Orthorhombic La2RuC from first principles

The starting structure is a calculated one from the Alexandria database (agm005778270).

The geometry is from PBEsol (our DFT code, 420 eV cutoff) under symmetry constraints. Values from the machine-learned potential MACE-MPA-0 follow a separate relaxation.

Computing times, on virtual CPUs of a shared AMD EPYC server
Method | k-points | One run
PBEsol (our DFT code) | 10×10×10 | 37 s on 1 CPU
r2SCAN (our DFT code) | 10×10×10 | 62 s on 1 CPU
mBEEF (VASP) | 10×10×10 | not given
HSE06 (our DFT code) | 8×8×8 | 54 s on 4 CPUs
MACE-MPA-0 | n/a | under 1 s on 1 CPU
PBEsol+DMFT (w2dynamics) | 10×10×10 | not given
One run is the wall time to compute the 4-atom cell from scratch, at fixed geometry with those k-points, plus any analysis of its bands, orbitals and charges, which differs between methods. DMFT's k-points and times are for primitive cells, which can have fewer atoms, and one run covers its bands and all the iterations of its loop.

The formation energy's elemental references include diamond-cubic C. The plasma energy is the unscreened one, from the bands' slopes on the Fermi surface, which was sampled on a fine grid of its own, and not on the k-mesh. It is not the plasmon's energy, which is shifted by transitions between bands. Among metals that have been measured, Drude fits to optical data mostly come within 10% of such values for simple and noble metals. They are up to about 40% lower for transition metals and their compounds, and lower still for strongly correlated ones. The mean over directions is a root mean square. The product ρλ of resistivity and mean free path follows from the Fermi surface alone, which was sampled on a fine grid of its own, and not on the k-mesh. It assumes one mean free path λ for all electrons, and gives neither ρ nor λ by itself. The smaller it is, the less resistivity a thin film's or wire's surfaces add. As a guide to real films it is rough: among metals that have been measured, fits to resistivity against thickness match it for some, and are larger for most, at times tenfold. The mean over directions is a harmonic one.

The crystal is orthorhombic (Immm). Its primitive cell in POSCAR format:
La2RuC
1.0
-3.7185 0 0
0 3.8879 0
1.8593 -1.944 -7.0788
C Ru La
1 1 2
Direct
0 0.5 0
0 0 0
0.6221 0.6221 0.2442
0.3779 0.3779 0.7558

Property | Method and value
Formation energy (eV/atom) | PBEsol gives −0.137, MACE-MPA-0 gives −0.211
Volume per atom (Å³) | PBEsol gives 25.59, MACE-MPA-0 gives 26.37
Drude plasma energy (mean over directions), in eV | PBEsol gives 4.04
Resistivity times mean free path, ρλ (mean over directions), in 10⁻¹⁶ Ω m² | PBEsol gives 13.9

It has no band gap in PBEsol, and the states at the Fermi level are mainly La d and Ru d. It has none in HSE06 either. Dynamical mean-field theory (PBEsol+DMFT in w2dynamics; U = 4.7 eV and J = 0.62 eV on Ru d; no 4f states) describes the paramagnet at 600 K. Such results depend on U and J. The paramagnet is a Fermi liquid. It has a mass enhancement of 1.1 and no large unscreened d moment.

At 0 K, PBEsol finds an imaginary vibration in a supercell of 256 atoms, which may only come from too few k-points.